Relaxed structures: LiNiO2

Films of LiNiO2 with (100) faces were cut to different thicknesses. Each has the bulk's composition, and bare surfaces. Indices refer to the conventional cell of the ordered crystal (C2/m). On the cubic axes of the simpler crystal in which Li and Ni aren't told apart, (100) is of the type {111}. The in-plane lattice was held at the bulk's, and all atoms relaxed.

The (100) surface of LiNiO2 (C2/m), 4.8 Å film, spin-polarized, relaxed in PBE (VASP):
8
Lattice="5.1205 0 0 0 2.8058 0 0 0 17.5788" pbc="T T F"
O 1.89 0 6.623
Ni 0.906 1.403 7.225
Li 3.222 0 8.002
O 5.101 0 8.053
O 3.007 1.403 9.526
Li 4.886 1.403 9.577
Ni 2.082 0 10.353
O 1.098 1.403 10.956

The (100) surface of LiNiO2 (C2/m), 7.2 Å film, spin-polarized, relaxed in PBE (VASP):
12
Lattice="5.1205 0 0 0 2.8058 0 0 0 19.9828" pbc="T T F"
O 1.768 0 6.526
Ni 0.861 1.403 7.253
Li 3.276 0 7.716
O 5.119 0 8.122
O 2.832 1.403 9.113
Ni 1.992 0 9.991
Li 4.552 1.403 9.991
O 1.152 1.403 10.87
O 3.985 0 11.861
Li 0.707 0 12.266
Ni 3.122 1.403 12.73
O 2.215 0 13.457

The (100) surface of LiNiO2 (C2/m), 9.6 Å film, spin-polarized, relaxed in PBE (VASP):
16
Lattice="5.1205 0 0 0 2.8058 0 0 0 22.3867" pbc="T T F"
O 1.951 0 6.627
Ni 1.175 1.403 7.526
Li 3.55 0 7.718
O 0.251 0 8.488
O 2.705 1.403 8.96
Li 4.622 1.403 9.924
Ni 1.98 0 10.012
O 1.254 1.403 11.063
O 3.726 0 11.324
Ni 3 1.403 12.375
Li 0.357 0 12.463
O 2.275 0 13.426
O 4.728 1.403 13.899
Li 1.43 1.403 14.668
Ni 3.804 0 14.86
O 3.029 1.403 15.759
